Relaxed structures: Pd3Au2Al

The amount of Zn in Pd3Au2Al was varied, by putting it in place of one Pd atom (13-fold site) in cells of 36, 24 and 12 atoms. In each cell the atoms and the lattice relaxed.

Pd3Au2Al (Cmmm), relaxed in vdW-DF3-opt1 (Quantum ESPRESSO):
{"group": "Cmmm", "cell": {"a": 4.161, "b": 12.512, "c": 7.102}, "sites": [["Al", "4j", 0, 0.1581, 0.5], ["Au", "2b", 0, 0.5, 0], ["Au", "2c", 0, 0.5, 0.5], ["Au", "4i", 0, 0.1676, 0], ["Pd", "4k", 0, 0, 0.2579], ["Pd", "8n", 0, 0.3256, 0.2782]]}

Pd3Au2Al (Cmmm), relaxed in HSE06 (our DFT code):
{"group": "Cmmm", "cell": {"a": 4.208, "b": 12.628, "c": 7.023}, "sites": [["Al", "4j", 0, 0.1578, 0.5], ["Au", "2b", 0, 0.5, 0], ["Au", "2c", 0, 0.5, 0.5], ["Au", "4i", 0, 0.1673, 0], ["Pd", "4k", 0, 0, 0.2608], ["Pd", "8n", 0, 0.3247, 0.2814]]}

Zn substituting for Pd (13-fold site) in Pd3Au2Al (Cmmm), 5.56% Zn, relaxed in r2SCAN (our DFT code):
36
Lattice="-4.1189 -0.0082 7.3671 6.1853 -6.1286 0.0112 6.1888 6.1321 -0.0014" pbc="T T T"
Au 6.2 0.018 0.03
Au 10.298 -0.001 0.025
Au 4.164 2.064 0.03
Au 6.15 -4.098 0.063
Au 8.268 -2.078 0.064
Zn 2.052 -1.973 1.666
Pd 0.006 -0.068 1.896
Pd 4.128 -0.028 1.884
Pd 8.254 -0.002 1.931
Pd 3.939 -3.854 2.1
Pd 6.176 -2.161 2.071
Pd 2.065 2.069 2.108
Pd 6.378 2.271 2.128
Pd 4.142 3.966 2.103
Au 2.078 -0.203 3.627
Au 4.138 -6.081 3.678
Al 8.242 -1.96 3.676
Au 6.171 0.021 3.665
Al -0.022 1.929 3.651
Al 4.146 1.916 3.676
Al -0.03 -1.932 3.796
Al 4.173 -1.932 3.773
Al 8.265 1.922 3.82
Pd 2.066 2.063 5.232
Pd 6.224 -2.135 5.32
Pd 6.165 2.126 5.334
Pd 4.084 4.005 5.29
Pd 4.159 -3.984 5.361
Pd 2.079 -2.173 5.422
Pd 0.037 0.027 5.444
Pd 4.112 -0.023 5.468
Pd 8.238 -0.014 5.461
Au 0.006 -2.049 7.334
Au -2.055 0.051 7.318
Au 4.115 2.046 7.338
Au 2.042 4.044 7.325

Zn substituting for Pd (13-fold site) in Pd3Au2Al (Cmmm), 5.56% Zn, relaxed in PBEsol (our DFT code):
36
Lattice="-4.0746 -0.01 7.3548 6.119 -6.0669 0.0129 6.1217 6.0696 -0.0033" pbc="T T T"
Au 6.133 0.015 0.024
Au 10.186 0.002 0.024
Au 4.117 2.042 0.03
Au 6.089 -4.05 0.056
Au 8.176 -2.055 0.057
Zn 2.032 -1.96 1.68
Pd -0.001 -0.055 1.885
Pd 4.089 -0.027 1.877
Pd 8.164 0.004 1.912
Pd 6.112 -2.125 2.042
Pd 3.924 -3.845 2.071
Pd 2.043 2.048 2.08
Pd 6.28 2.218 2.095
Pd 4.095 3.941 2.07
Au 2.053 -0.183 3.623
Al -0.017 1.907 3.647
Au 4.087 -6.028 3.679
Al 8.153 -1.933 3.675
Au 6.112 0.012 3.665
Al 4.097 1.895 3.67
Al -0.032 -1.917 3.78
Al 4.129 -1.919 3.76
Al 8.174 1.897 3.798
Pd 6.15 -2.107 5.34
Pd 2.042 2.041 5.251
Pd 6.101 2.092 5.342
Pd 4.045 3.97 5.307
Pd 4.112 -3.957 5.372
Pd 2.057 -2.141 5.412
Pd 0.033 0.021 5.448
Pd 4.07 -0.024 5.466
Pd 8.15 -0.013 5.471
Au 0.008 -2.032 7.325
Au -2.032 0.043 7.315
Au 4.071 2.025 7.326
Au 2.023 4.005 7.318

Zn substituting for Pd (13-fold site) in Pd3Au2Al (Cmmm), 5.56% Zn, relaxed in vdW-DF3-opt1 (Quantum ESPRESSO):
36
Lattice="-4.1075 -0.0109 7.3469 6.1675 -6.1137 0.0131 6.1722 6.1184 -0.0034" pbc="T T T"
Au 6.183 0.018 0.029
Au 10.268 0.003 0.025
Au 4.154 2.06 0.031
Au 6.133 -4.085 0.061
Au 8.244 -2.071 0.062
Zn 2.046 -1.973 1.661
Pd 0.001 -0.062 1.884
Pd 4.12 -0.024 1.875
Pd 8.231 0.003 1.917
Pd 3.938 -3.857 2.084
Pd 6.159 -2.149 2.052
Pd 2.059 2.064 2.089
Pd 6.349 2.255 2.11
Pd 4.13 3.964 2.082
Au 2.071 -0.202 3.613
Al -0.019 1.917 3.638
Au 4.123 -6.07 3.673
Al 8.219 -1.946 3.668
Au 6.157 0.017 3.658
Al 4.133 1.905 3.664
Al -0.033 -1.926 3.785
Al 4.163 -1.928 3.761
Al 8.242 1.911 3.806
Pd 2.06 2.055 5.228
Pd 6.204 -2.128 5.32
Pd 6.148 2.116 5.329
Pd 4.074 3.998 5.289
Pd 4.148 -3.981 5.36
Pd 2.074 -2.165 5.409
Pd 0.038 0.025 5.438
Pd 4.1 -0.025 5.458
Pd 8.214 -0.014 5.458
Au 0.008 -2.045 7.316
Au -2.048 0.048 7.3
Au 4.103 2.04 7.316
Au 2.037 4.033 7.306

Zn substituting for Pd (13-fold site) in Pd3Au2Al (Cmmm), 5.56% Zn, relaxed in HSE06 (our DFT code):
36
Lattice="-4.1702 -0.0075 7.2397 6.2572 -6.1799 0.0076 6.2663 6.189 -0.0005" pbc="T T T"
Au 6.278 0.021 0.041
Au 10.421 0.005 0.024
Au 4.215 2.084 0.03
Au 6.219 -4.139 0.056
Au 8.368 -2.086 0.059
Zn 2.073 -1.987 1.618
Pd 0.01 -0.082 1.872
Pd 4.167 -0.038 1.857
Pd 8.355 0.004 1.921
Pd 3.988 -3.875 2.088
Pd 6.254 -2.189 2.053
Pd 2.091 2.095 2.073
Pd 6.453 2.31 2.112
Pd 4.189 3.995 2.081
Au 4.192 -6.136 3.614
Al 8.344 -1.968 3.606
Au 2.101 -0.193 3.564
Au 6.236 0.028 3.593
Al -0.014 1.929 3.579
Al 4.191 1.923 3.607
Al -0.045 -1.931 3.748
Al 4.229 -1.926 3.717
Al 8.363 1.931 3.762
Pd 2.094 2.09 5.136
Pd 4.207 -4.001 5.241
Pd 6.299 -2.16 5.204
Pd 6.239 2.16 5.221
Pd 4.132 4.034 5.196
Pd 2.103 -2.196 5.314
Pd 0.044 0.036 5.342
Pd 8.331 -0.016 5.343
Pd 4.158 -0.013 5.363
Au 0.012 -2.065 7.202
Au -2.083 0.065 7.176
Au 4.168 2.064 7.219
Au 2.058 4.08 7.193

Zn substituting for Pd (13-fold site) in Pd3Au2Al (Cmmm), 8.33% Zn, relaxed in r2SCAN (our DFT code):
24
Lattice="-2.051 6.1179 -0.0121 8.2442 0.0134 -0.0031 -4.1194 0.008 -7.3876" pbc="T T T"
Au 2.068 0.03 -7.373
Au -2.024 4.055 -7.382
Au 0.028 2.054 -7.339
Zn -4.111 4.151 -5.709
Pd -2.047 6.105 -5.487
Pd 2.069 6.077 -5.515
Pd 2.239 2.278 -5.283
Pd -0.007 3.956 -5.296
Pd -2.22 2.204 -5.228
Au 4.124 5.979 -3.778
Au 2.071 0.041 -3.718
Al 0.011 1.94 -3.721
Al 4.115 1.894 -3.592
Al -2.023 4.186 -3.618
Al 2.03 4.209 -3.623
Pd 2.046 2.144 -2.052
Pd 6.208 2.086 -2.116
Pd -0.006 4.017 -2.054
Pd 4.137 3.96 -2.015
Pd -0.019 0.017 -1.945
Pd 2.095 6.112 -1.907
Au 2.062 0.062 -0.026
Au -0.005 2.054 -0.013
Au 6.165 4.066 -0.048

Zn substituting for Pd (13-fold site) in Pd3Au2Al (Cmmm), 8.33% Zn, relaxed in PBEsol (our DFT code):
24
Lattice="-2.0352 6.0674 -0.0132 8.1681 0.0092 -0.0023 -4.082 0.0112 -7.3523" pbc="T T T"
Au -2.01 4.026 -7.35
Au 2.048 0.029 -7.338
Au 0.023 2.041 -7.31
Zn -4.077 4.113 -5.673
Pd 2.044 6.042 -5.493
Pd -2.028 6.058 -5.473
Pd 2.188 2.231 -5.281
Pd -0.005 3.944 -5.3
Pd -2.173 2.169 -5.233
Au 4.085 5.938 -3.756
Au 2.049 0.034 -3.692
Al 0.008 1.922 -3.702
Al 4.079 1.878 -3.588
Al -2.004 4.153 -3.608
Al 2.009 4.17 -3.611
Pd 6.146 2.063 -2.083
Pd 2.029 2.116 -2.024
Pd 4.095 3.937 -1.996
Pd -0.005 3.988 -2.019
Pd -0.019 0.015 -1.918
Pd 2.072 6.062 -1.889
Au 2.042 0.058 -0.021
Au -0.006 2.039 -0.012
Au 6.107 4.031 -0.043

Zn substituting for Pd (13-fold site) in Pd3Au2Al (Cmmm), 8.33% Zn, relaxed in vdW-DF3-opt1 (Quantum ESPRESSO):
24
Lattice="-2.0483 6.1071 -0.0142 8.2248 0.0107 -0.0026 -4.1101 0.0119 -7.361" pbc="T T T"
Au -2.019 4.053 -7.357
Au 2.063 0.032 -7.345
Au 0.026 2.054 -7.315
Zn -4.104 4.143 -5.693
Pd -2.041 6.099 -5.476
Pd 2.059 6.079 -5.502
Pd 2.221 2.264 -5.273
Pd -0.006 3.96 -5.293
Pd -2.203 2.194 -5.223
Au 4.113 5.966 -3.768
Au 2.065 0.038 -3.7
Al 0.009 1.932 -3.711
Al 4.106 1.886 -3.583
Al -2.018 4.183 -3.608
Al 2.022 4.204 -3.612
Pd 6.193 2.078 -2.098
Pd 2.039 2.137 -2.035
Pd -0.006 4.014 -2.031
Pd 4.125 3.955 -2.005
Pd -0.02 0.016 -1.928
Pd 2.089 6.101 -1.895
Au 2.057 0.064 -0.024
Au -0.007 2.052 -0.014
Au 6.147 4.058 -0.047

Zn substituting for Pd (13-fold site) in Pd3Au2Al (Cmmm), 8.33% Zn, relaxed in HSE06 (our DFT code):
24
Lattice="-2.064 6.1421 -0.0113 8.3032 0.0158 -0.002 -4.1497 0.0057 -7.3318" pbc="T T T"
Au 2.083 0.027 -7.312
Au 0.031 2.057 -7.282
Au -2.029 4.067 -7.333
Zn -4.14 4.175 -5.682
Pd 2.087 6.095 -5.461
Pd -2.062 6.114 -5.434
Pd -2.242 2.222 -5.177
Pd 2.261 2.297 -5.223
Pd -0.006 3.959 -5.237
Au 2.086 0.04 -3.691
Al 0.008 1.932 -3.694
Au 4.155 6.013 -3.747
Al 4.148 1.884 -3.557
Al -2.026 4.21 -3.575
Al 2.034 4.239 -3.583
Pd 6.254 2.101 -2.105
Pd 2.059 2.161 -2.057
Pd -0.005 4.029 -2.041
Pd 4.169 3.969 -2.019
Pd -0.02 0.019 -1.942
Pd 2.113 6.136 -1.899
Au 6.202 4.085 -0.051
Au 2.076 0.078 -0.031
Au -0.007 2.06 -0.012

Zn substituting for Pd (13-fold site) in Pd3Au2Al (Cmmm), 16.7% Zn, relaxed in r2SCAN (our DFT code):
12
Lattice="-4.0758 0 0 -2.0379 6.0262 -0.0166 0 0.0184 -7.5888" pbc="T T T"
Au -4.076 2.026 -7.522
Zn -4.076 4.092 -5.817
Pd -2.038 5.955 -5.661
Pd -2.038 2.289 -5.348
Au -4.076 5.923 -3.882
Al -4.076 1.855 -3.747
Al -2.038 4.136 -3.639
Pd -2.038 2.041 -2.143
Pd -4.076 3.912 -2.057
Pd -4.076 0.015 -1.96
Au -2.038 3.97 -0.05
Au -2.038 0.044 -0.013

Zn substituting for Pd (13-fold site) in Pd3Au2Al (Cmmm), 16.7% Zn, relaxed in PBEsol (our DFT code):
12
Lattice="-4.0413 0 0 -2.0207 5.9767 -0.0225 0 0.0258 -7.5502" pbc="T T T"
Au -4.041 2.022 -7.499
Zn -4.041 4.06 -5.789
Pd -2.021 5.933 -5.645
Pd -2.021 2.249 -5.355
Au -4.041 5.882 -3.862
Al -4.041 1.842 -3.732
Al -2.021 4.098 -3.636
Pd -2.021 2.022 -2.109
Pd -4.041 3.892 -2.037
Pd -4.041 0.013 -1.94
Au -2.021 0.045 -0.009
Au -2.021 3.944 -0.05

Zn substituting for Pd (13-fold site) in Pd3Au2Al (Cmmm), 16.7% Zn, relaxed in vdW-DF3-opt1 (Quantum ESPRESSO):
12
Lattice="-4.0674 0 0 -2.0337 6.0141 -0.0247 0 0.0285 -7.5619" pbc="T T T"
Au -4.067 2.037 -7.503
Zn -4.067 4.09 -5.807
Pd -2.034 5.97 -5.654
Pd -2.034 2.281 -5.342
Au -4.067 5.909 -3.876
Al -4.067 1.85 -3.739
Al -2.034 4.129 -3.632
Pd -2.034 2.035 -2.126
Pd -4.067 3.909 -2.046
Pd -4.067 0.016 -1.947
Au -2.034 3.967 -0.053
Au -2.034 0.048 -0.011

Zn substituting for Pd (13-fold site) in Pd3Au2Al (Cmmm), 16.7% Zn, relaxed in HSE06 (our DFT code):
12
Lattice="-4.1049 0 0 -2.0524 6.0685 -0.015 0 0.0167 -7.5219" pbc="T T T"
Au -4.105 2.035 -7.451
Zn -4.105 4.126 -5.779
Pd -2.052 5.979 -5.601
Pd -2.052 2.314 -5.275
Au -4.105 5.966 -3.846
Al -4.105 1.846 -3.709
Al -2.052 4.175 -3.581
Pd -2.052 2.062 -2.144
Pd -4.105 0.017 -1.951
Pd -4.105 3.934 -2.047
Au -2.052 3.994 -0.059
Au -2.052 0.055 -0.017
